Crystal record: Ba3Sc2O7 (I4/mmm)

The starting structure is a calculated one from the Alexandria database (agm002175657).

We optimised the atoms and lattice with plane-wave r2SCAN in VASP, keeping the symmetry. For comparison we relaxed it with PBEsol (VASP), the machine-learned potential MACE-MPA-0 and LAK (VASP).

Computing times, on virtual CPUs of a shared Intel Xeon server
Method | k-points | One run
r2SCAN (VASP) | 7×7×7 | 3.7 min on 4 CPUs
PBEsol (VASP) | 7×7×7 | 6.3 min on 1 CPU
LAK (VASP) | 7×7×7 | 3.6 min on 12 CPUs
SCAN+rVV10 (VASP) | 7×7×7 | 4.5 min on 8 CPUs
MACE-MPA-0 | n/a | under 1 s on 1 CPU
One run is the wall time to compute the 12-atom cell from scratch, at fixed geometry with those k-points, plus any analysis of its bands, orbitals and charges, which differs between methods.

Optical values are for the mean permittivity over polarisations, from direct transitions, broadened by 0.1 eV or more, and lack excitons, local fields and phonons. They have a k-mesh of their own (10×10×10), which can leave them a few per cent off. Free electrons have Gaussian fillings of 0.2 eV here, and an assumed damping of 0.1 eV. In tests on transparent crystals, the index at 589 nm was typically 11% too high in PBEsol and 6% too high in r2SCAN. In tests on known metals, the reflectance of orange or red light was typically 5 points off, but up to 30 in coloured ones such as copper and gold. In tests on known crystals, the index and extinction at 193 nm were typically 0.1 off, and at times 0.6.

The crystal is tetragonal (I4/mmm). Its primitive cell in extended XYZ format, in Å:
12
Lattice="0 -4.1791 0 -4.1791 0 0 2.0895 -2.0895 -10.8397" pbc="T T T"
O -2.09 -2.09 0
O -2.09 -2.09 -4.221
O 0 -4.179 -6.619
O -2.09 -4.179 -8.751
O 0 -2.09 -2.089
O 0 -2.09 -8.751
O -2.09 -4.179 -2.089
Sc -2.09 -2.09 -2.097
Sc 0 -4.179 -8.743
Ba 0 0 0
Ba -2.09 -2.09 -6.859
Ba 0 -4.179 -3.98

Property | r2SCAN | PBEsol | MACE-MPA-0 | LAK
Formation energy (eV/atom) | −3.053 | −2.889 | −2.899 | −3.073
Volume per atom (Å³) | 15.78 | 15.35 | 16.13 | 16.24
Reflectance at 589 nm (%) | 1.3 | 2.0 | n/a | n/a
Refractive index at 589 nm | 1.13 | 1.23 | n/a | n/a
Extinction coefficient at 193 nm | 0.75 | 1.15 | n/a | n/a
Bulk modulus (GPa) | n/a | n/a | 94 | n/a

It has no band gap in r2SCAN, and the states at the Fermi level are mainly O p. The hybrid HSE06 in the program VASP has no result, as it failed a test of convergence.

At 0 K, MACE-MPA-0 finds no imaginary vibration in a supercell of 48 atoms.